Relaxed structures: Y3Ni2AuIn3

In Y3Ni2AuIn3, one Y atom in 9 was replaced by Sc or La. All runs used one cell of 27 atoms, in which the atoms and the lattice relaxed.

Y3Ni2AuIn3 (P31m), relaxed in r2SCAN (our DFT code):
{"group": "P31m", "cell": {"a": 7.519, "c": 3.883}, "sites": [["Au", "1a", 0, 0, 0.9999], ["In", "3c", 0, 0.7269, 0.5], ["Ni", "2b", "1/3", "2/3", 0.5001], ["Y", "3c", 0, 0.4081, 0]]}

Y3Ni2AuIn3 (started in P31m), relaxed in PBEsol (our DFT code):
{"group": "P-62m", "cell": {"a": 7.435, "c": 3.859}, "sites": [["Au", "1b", 0, 0, 0.5], ["In", "3f", 0, 0.7272, 0], ["Ni", "2c", "1/3", "2/3", 0], ["Y", "3g", 0, 0.4087, 0.5]]}

Y3Ni2AuIn3 (P31m), relaxed in SOGGA (VASP):
{"group": "P31m", "cell": {"a": 7.416, "c": 3.844}, "sites": [["Au", "1a", 0, 0, 0.9999], ["In", "3c", 0, 0.7281, 0.4999], ["Ni", "2b", "1/3", "2/3", 0.5001], ["Y", "3c", 0, 0.409, 0.0001]]}

Y3Ni2AuIn3 (started in P31m), relaxed in r2SCAN+SOC (our DFT code):
{"group": "P-62m", "cell": {"a": 7.514, "c": 3.879}, "sites": [["Au", "1b", 0, 0, 0.5], ["In", "3f", 0, 0.7273, 0], ["Ni", "2c", "1/3", "2/3", 0], ["Y", "3g", 0, 0.4079, 0.5]]}

Y3Ni2AuIn3 (P31m), relaxed in HSE06 (our DFT code):
{"group": "P31m", "cell": {"a": 7.623, "c": 3.776}, "sites": [["Au", "1a", 0, 0, 0.9998], ["In", "3c", 0, 0.7254, 0.4999], ["Ni", "2b", "1/3", "2/3", 0.5001], ["Y", "3c", 0, 0.4079, 0.0001]]}

Sc substituting for Y in Y3Ni2AuIn3 (P31m), 1 in 9, relaxed in r2SCAN (our DFT code):
27
Lattice="-3.7724 -6.5364 -3.8048 -3.7724 6.5364 -3.8048 7.5458 0 -3.8058" pbc="T T T"
In 1.035 -1.777 -9.487
In -2.057 0 -9.493
In 1.035 1.777 -9.487
Y 2.236 -3.892 -7.624
Y -1.543 -2.646 -7.596
Y -4.474 0 -7.585
Au 0.002 0 -7.558
Sc 3.019 0 -7.61
Y -1.543 2.646 -7.596
Y 2.236 3.892 -7.624
Ni 3.772 -2.159 -5.782
In 5.434 0 -5.82
Ni 3.772 2.159 -5.782
In -2.729 -4.74 -5.719
Ni 0.01 -4.364 -5.711
In 1.077 -1.799 -5.722
In 1.077 1.799 -5.722
Ni 0.01 4.364 -5.711
In -2.729 4.74 -5.719
Ni -3.791 -2.151 -5.629
In -2.129 0 -5.614
Ni -3.791 2.151 -5.629
Y -1.526 -2.68 -3.805
Au 0.039 0 -3.829
Y 3.112 0 -3.833
Y -1.526 2.68 -3.805
Au -0.016 0 -0.03

Sc substituting for Y in Y3Ni2AuIn3 (P31m), 1 in 9, relaxed in PBEsol (our DFT code):
27
Lattice="-3.7156 -6.4358 -3.819 -3.7156 6.4358 -3.819 7.4317 0 -3.8196" pbc="T T T"
In 1.014 -1.743 -9.531
In -2.02 0 -9.532
In 1.014 1.743 -9.531
Y 2.195 -3.819 -7.65
Y 2.195 3.819 -7.65
Y -1.525 -2.618 -7.628
Y -4.396 0 -7.613
Au 0.003 0 -7.604
Sc 2.989 0 -7.644
Y -1.525 2.618 -7.628
Ni 3.715 -2.132 -5.8
In 5.364 0 -5.825
Ni 3.715 2.132 -5.8
In -2.693 -4.673 -5.73
Ni 0.01 -4.294 -5.731
Ni -3.732 -2.121 -5.655
In 1.049 -1.756 -5.744
In 1.049 1.756 -5.744
Ni -3.732 2.121 -5.655
Ni 0.01 4.294 -5.731
In -2.693 4.673 -5.73
In -2.073 0 -5.648
Y -1.507 -2.638 -3.816
Au 0.039 0 -3.83
Y 3.068 0 -3.841
Y -1.507 2.638 -3.816
Au -0.019 0 -0.025

Sc substituting for Y in Y3Ni2AuIn3 (P31m), 1 in 9, relaxed in SOGGA (VASP):
27
Lattice="-3.7057 -6.4186 -3.8058 -3.7057 6.4186 -3.8058 7.4119 0 -3.8063" pbc="T T T"
In 1.008 -1.732 -9.498
In -2.009 0 -9.499
In 1.008 1.732 -9.498
Y 2.188 -3.807 -7.624
Y -1.522 -2.614 -7.602
Y -4.382 0 -7.587
Au -0.001 0 -7.577
Sc 2.982 0 -7.617
Y -1.522 2.614 -7.602
Y 2.188 3.807 -7.624
Ni 3.705 -2.127 -5.779
In 5.358 0 -5.804
Ni 3.705 2.127 -5.779
In -2.689 -4.667 -5.71
Ni 0.01 -4.282 -5.711
In 1.042 -1.746 -5.725
In 1.042 1.746 -5.725
Ni 0.01 4.282 -5.711
In -2.689 4.667 -5.71
Ni -3.721 -2.117 -5.637
In -2.059 0 -5.629
Ni -3.721 2.117 -5.637
Y -1.502 -2.634 -3.803
Au 0.04 0 -3.817
Y 3.062 0 -3.829
Y -1.502 2.634 -3.803
Au -0.02 0 -0.024

Sc substituting for Y in Y3Ni2AuIn3 (P31m), 1 in 9, relaxed in r2SCAN+SOC (our DFT code):
27
Lattice="-3.7593 -6.512 -3.8257 -3.7593 6.512 -3.8257 7.5191 0 -3.8263" pbc="T T T"
In 1.028 -1.765 -9.542
In -2.044 0 -9.547
In 1.028 1.765 -9.542
Y 2.227 -3.874 -7.664
Sc 3.012 0 -7.654
Y 2.227 3.874 -7.664
Y -1.54 -2.641 -7.639
Y -4.455 0 -7.626
Au 0.003 0 -7.61
Y -1.54 2.641 -7.639
Ni 3.758 -2.151 -5.813
In 1.065 -1.781 -5.756
In 5.424 0 -5.845
In 1.065 1.781 -5.756
Ni 3.758 2.151 -5.813
In -2.724 -4.729 -5.744
Ni 0.01 -4.346 -5.742
Ni -3.777 -2.142 -5.661
In -2.106 0 -5.65
Ni -3.777 2.142 -5.661
Ni 0.01 4.346 -5.742
In -2.724 4.729 -5.744
Y 3.099 0 -3.851
Y -1.521 -2.667 -3.825
Au 0.04 0 -3.843
Y -1.521 2.667 -3.825
Au -0.016 0 -0.026

Sc substituting for Y in Y3Ni2AuIn3 (P31m), 1 in 9, relaxed in HSE06 (our DFT code):
27
Lattice="-3.7997 -6.5887 -3.7504 -3.7997 6.5887 -3.7504 7.5997 0 -3.7508" pbc="T T T"
In 1.041 -1.794 -9.351
In -2.077 0 -9.359
In 1.041 1.794 -9.351
Y 2.25 -3.92 -7.511
Y -1.559 -2.667 -7.488
Y -4.503 0 -7.47
Au -0.004 0 -7.453
Sc 3.037 0 -7.5
Y -1.559 2.667 -7.488
Y 2.25 3.92 -7.511
Ni 3.8 -2.174 -5.699
In 5.476 0 -5.738
Ni 3.8 2.174 -5.699
In -2.746 -4.779 -5.636
Ni 0.011 -4.397 -5.63
In 1.085 -1.813 -5.642
In 1.085 1.813 -5.642
Ni 0.011 4.397 -5.63
In -2.746 4.779 -5.636
Ni -3.817 -2.167 -5.547
In -2.142 0 -5.532
Ni -3.817 2.167 -5.547
Y -1.533 -2.702 -3.75
Au 0.038 0 -3.774
Y 3.132 0 -3.784
Y -1.533 2.702 -3.75
Au -0.017 0 -0.028

La substituting for Y in Y3Ni2AuIn3 (P31m), 1 in 9, relaxed in r2SCAN (our DFT code):
27
Lattice="-3.7791 -6.5134 -3.9071 -3.7791 6.5134 -3.9071 7.5594 0 -3.9083" pbc="T T T"
Au 0.024 0 -11.684
In 1.029 -1.805 -9.791
In -2.078 0 -9.781
In 1.029 1.805 -9.791
Au 0.008 0 -7.867
Y 2.221 -3.859 -7.804
Y -1.534 -2.673 -7.826
Y -4.474 0 -7.846
La 3.175 0 -7.818
Y -1.534 2.673 -7.826
Y 2.221 3.859 -7.804
In -2.009 0 -5.951
Ni -0.014 -4.34 -5.857
Ni -3.772 -2.177 -5.914
In 1 -1.778 -5.852
In 1 1.778 -5.852
Ni -3.772 2.177 -5.914
Ni -0.014 4.34 -5.857
In -2.759 -4.737 -5.848
Ni 3.77 -2.162 -5.813
In 5.535 0 -5.757
Ni 3.77 2.162 -5.813
In -2.759 4.737 -5.848
Y -1.52 -2.667 -3.906
Au -0.05 0 -3.894
Y 3.045 0 -3.875
Y -1.52 2.667 -3.906

La substituting for Y in Y3Ni2AuIn3 (P31m), 1 in 9, relaxed in PBEsol (our DFT code):
27
Lattice="-3.7357 -6.4357 -3.8841 -3.7357 6.4357 -3.8841 7.4725 0 -3.8854" pbc="T T T"
Au 0.024 0 -11.619
In 1.016 -1.781 -9.73
In -2.048 0 -9.72
In 1.016 1.781 -9.73
Y 2.193 -3.808 -7.758
Y -1.519 -2.644 -7.778
Y -4.418 0 -7.799
Au 0.011 0 -7.815
La 3.139 0 -7.773
Y -1.519 2.644 -7.778
Y 2.193 3.808 -7.758
Ni -3.729 -2.146 -5.875
In -1.987 0 -5.911
Ni -3.729 2.146 -5.875
In -2.729 -4.682 -5.817
Ni -0.014 -4.29 -5.823
Ni 3.726 -2.131 -5.784
In 0.99 -1.754 -5.817
In 0.99 1.754 -5.817
Ni 3.726 2.131 -5.784
Ni -0.014 4.29 -5.823
In -2.729 4.682 -5.817
In 5.473 0 -5.732
Y -1.51 -2.638 -3.886
Au -0.046 0 -3.873
Y 3.018 0 -3.854
Y -1.51 2.638 -3.886

La substituting for Y in Y3Ni2AuIn3 (P31m), 1 in 9, relaxed in SOGGA (VASP):
27
Lattice="-3.7251 -6.4168 -3.8704 -3.7251 6.4168 -3.8704 7.4514 0 -3.8716" pbc="T T T"
Au 0.025 0 -11.577
In 1.01 -1.771 -9.695
In -2.035 0 -9.685
In 1.01 1.771 -9.695
Y -1.516 -2.639 -7.751
Y -4.403 0 -7.77
Au 0.014 0 -7.788
Y -1.516 2.639 -7.751
Y 2.186 -3.795 -7.73
La 3.133 0 -7.746
Y 2.186 3.795 -7.73
Ni -3.719 -2.138 -5.852
In -1.975 0 -5.891
Ni -3.719 2.138 -5.852
In -2.726 -4.675 -5.797
Ni -0.014 -4.277 -5.802
Ni 3.716 -2.123 -5.766
In 0.985 -1.741 -5.797
In 0.985 1.741 -5.797
Ni 3.716 2.123 -5.766
Ni -0.014 4.277 -5.802
In -2.726 4.675 -5.797
In 5.464 0 -5.712
Y -1.509 -2.632 -3.873
Au -0.046 0 -3.859
Y -1.509 2.632 -3.873
Y 3.013 0 -3.84

La substituting for Y in Y3Ni2AuIn3 (P31m), 1 in 9, relaxed in r2SCAN+SOC (our DFT code):
27
Lattice="-3.7749 -6.5058 -3.9065 -3.7749 6.5058 -3.9065 7.5511 0 -3.9078" pbc="T T T"
Au 0.024 0 -11.685
In 1.025 -1.797 -9.789
In -2.07 0 -9.779
In 1.025 1.797 -9.789
Au 0.007 0 -7.862
Y 2.219 -3.855 -7.804
Y -1.531 -2.668 -7.825
Y -4.47 0 -7.845
La 3.17 0 -7.817
Y -1.531 2.668 -7.825
Y 2.219 3.855 -7.804
Ni -0.014 -4.336 -5.857
Ni -3.769 -2.175 -5.913
In 0.998 -1.772 -5.85
In -2.003 0 -5.949
In 0.998 1.772 -5.85
Ni -3.769 2.175 -5.913
Ni -0.014 4.336 -5.857
In -2.758 -4.734 -5.849
Ni 3.766 -2.161 -5.813
In 5.533 0 -5.759
Ni 3.766 2.161 -5.813
In -2.758 4.734 -5.849
Y -1.519 -2.664 -3.905
Au -0.049 0 -3.895
Y 3.041 0 -3.875
Y -1.519 2.664 -3.905

La substituting for Y in Y3Ni2AuIn3 (P31m), 1 in 9, relaxed in HSE06 (our DFT code):
27
Lattice="-3.8099 -6.5685 -3.8447 -3.8099 6.5685 -3.8447 7.6211 0 -3.846" pbc="T T T"
Au 0.022 0 -11.444
In 1.055 -1.845 -9.634
In -2.122 0 -9.623
In 1.055 1.845 -9.634
Au 0.012 0 -7.799
Y 2.239 -3.894 -7.667
Y -1.56 -2.719 -7.709
Y -4.512 0 -7.711
La 3.226 0 -7.703
Y -1.56 2.719 -7.709
Y 2.239 3.894 -7.667
In -2.007 0 -5.883
Ni -0.021 -4.37 -5.764
Ni -3.797 -2.206 -5.821
In 0.999 -1.774 -5.787
In 0.999 1.774 -5.787
Ni -3.797 2.206 -5.821
Ni -0.021 4.37 -5.764
In -2.787 -4.788 -5.729
Ni 3.8 -2.179 -5.718
Ni 3.8 2.179 -5.718
In -2.787 4.788 -5.729
In 5.584 0 -5.64
Y -1.524 -2.68 -3.848
Au -0.05 0 -3.828
Y 3.057 0 -3.814
Y -1.524 2.68 -3.848
